Tetragonal MnAlPb from first principles

MnAlPb was modelled from MnAlSi (I4mm) by replacing Si by Pb.

Method
We optimised the atoms and lattice with plane-wave PBEsol in our DFT code, keeping the symmetry. We then ran LDA+SOC (VASP) on the result. For comparison we relaxed it with the hybrid HSE06 (our DFT code) and r2SCAN (our DFT code).

Computing times, on virtual CPUs of a shared AMD EPYC server
Method | k-points | One run
PBEsol (our DFT code) | 12×12×12 | 54 s on 1 CPU
LDA+SOC (VASP) | 12×12×12 | not given
r2SCAN (our DFT code) | 12×12×12 | 55 s on 1 CPU
HISS (our DFT code) | 11×11×11 | 63 s on 12 CPUs
HSE06 (our DFT code) | 11×11×11 | 61 s on 12 CPUs
RPA@PBEsol (VASP) | n/a | not given
PBEsol+DMFT (w2dynamics) | 16×16×16 | not given
One run is the wall time to compute the 3-atom cell from scratch, at fixed geometry with those k-points, plus any analysis of its bands, orbitals and charges, which differs between methods. The RPA's time for a cell covers about twenty starts of its program, on the primitive cell and several k-meshes, which count as one run. DMFT's k-points and times are for primitive cells, which can have fewer atoms, and one run covers its bands and all the iterations of its loop.

The cell's proportions changed by 29% as it relaxed. A machine-learned potential finds that this structure, once disturbed, distorts and gains at least 76 meV per atom. PBEsol: This metal's shear constants change too much with the k-mesh or smearing to give. The formation energy's elemental references include antiferromagnetic fcc Mn. HSE06 tends to make a metal's bands too wide and its moments too large, so a GGA is often nearer to measurement. The density of states is a broadened average over interpolated bands, and can be 20% or more from the value at the Fermi level itself. Bulk MnAlPb was computed with parallel spins. At its relaxed geometry under PBEsol, the lower of two antiparallel starts ends about 115 meV per magnetic atom higher, and no other order was tried.

Properties
Property | PBEsol | HSE06 | LDA+SOC | r2SCAN
Formation energy (eV/atom) | 0.302 | n/a | n/a | 0.158
Spin moment per atom (μB) | 1.02 | 1.38 | 0.96 | 1.26
Volume per atom (Å³) | 18.90 | n/a | n/a | 20.41
Bulk modulus (GPa) | 59 | n/a | n/a | n/a
Density of states at E_F (states/eV per atom) | 0.67 | 0.40 | 0.81 | 0.36
Highest phonon at Γ (cm⁻¹) | 259 | n/a | n/a | 227

It has no band gap in PBEsol. It has none in HISS or HSE06 either. The machine-learned potential PET-OMat-S has no result, as it relaxes the crystal to another structure. Dynamical mean-field theory (PBEsol+DMFT in w2dynamics; U = 6 eV and J = 0.76 eV on Mn d) describes the paramagnet at 600 K. Such results depend on U and J. The paramagnet is a bad metal, in which d electrons of Mn scatter too strongly to form quasiparticles, so it has no mass enhancement. It has unscreened d moments of up to 3.0 μB.

Stability
In PBEsol it is unstable against its elements. The RPA's numerical error is about 5 meV per atom in a crystal with a clear gap and 15 in one without (40 in a magnetic metal), or at times three times that, so it doesn't resolve smaller differences. Its formation energies count from magnetic elements whose own energies can be 0.1 to 0.2 eV per atom off. In RPA@PBEsol (VASP), at the PBEsol geometry and so with some strain energy, this crystal's formation energy from the elements is 0.207 eV/atom.

Structure
Tetragonal, I4mm (No. 107), with a = 3.213 Å, c = 10.984 Å
Al 2a (0, 0, 0.6437)
Pb 2a (0, 0, 0.3544)
Mn 2a (0, 0, 0.0335)